In4YSc3N8 (P3m1)

This crystal was derived from In4GaAl3N8 (P3m1; itself made from AlN by substitution) by replacing Al by Sc, then replacing Ga by Y.

How was it computed?
VASP relaxed the cell in r2SCAN, with PBE PAW potentials (N, Sc_sv, Y_sv, In_d), a 520 eV cutoff, Gaussian smearing of 0.02 eV. That geometry also served for the hybrid HSEsol (VASP). A copy was also relaxed with PBEsol (VASP).

Computing times, on virtual CPUs of a shared Intel Xeon server
Method | k-points | One run
r2SCAN (VASP) | 8×8×1 | 3.9 min on 2 CPUs
PBEsol (VASP) | 8×8×1 | 3.9 min on 1 CPU
revTPSS (VASP) | 8×8×1 | 6.6 min on 16 CPUs
HSEsol (VASP) | 5×5×1 | 8.7 min on 12 CPUs
One run is the wall time to compute the 16-atom cell from scratch, at fixed geometry with those k-points, plus any analysis of its bands, orbitals and charges, which differs between methods.

Where are the atoms?
The crystal is trigonal (P3m1). Its primitive cell in POSCAR format:
In4YSc3N8
1.0
3.6045 0 0
-1.8023 3.1216 0
0 0 21.9114
N Sc Y In
8 3 1 4
Direct
0.6667 0.3333 0.219
0.3333 0.6667 0.0912
0.6667 0.3333 0.4641
0.3333 0.6667 0.3367
0.6667 0.3333 0.7315
0.3333 0.6667 0.6015
0.6667 0.3333 0.9728
0.3333 0.6667 0.8595
0.3333 0.6667 0.2404
0.6667 0.3333 0.8784
0.3333 0.6667 0.9949
0.3333 0.6667 0.4956
0.6667 0.3333 0.1191
0.6667 0.3333 0.3646
0.6667 0.3333 0.6313
0.3333 0.6667 0.7594

What does the calculation predict?
Band gap (eV): r2SCAN gives 1.33, HSEsol gives 1.87, PBEsol gives 1.00
Formation energy (eV/atom): r2SCAN gives −1.000, PBEsol gives −0.875
Volume per atom (Å³): r2SCAN gives 15.41, PBEsol gives 15.15
Harmonic-mean electron mass (m_e): r2SCAN gives 0.219, PBEsol gives 0.195
Harmonic-mean hole mass (m_e): r2SCAN gives 1.98

In r2SCAN the valence edge is mainly N p.

What is known of its stability?
At 0 K, the machine-learned potential PET-OMat-S finds no imaginary vibration in a supercell of 64 atoms.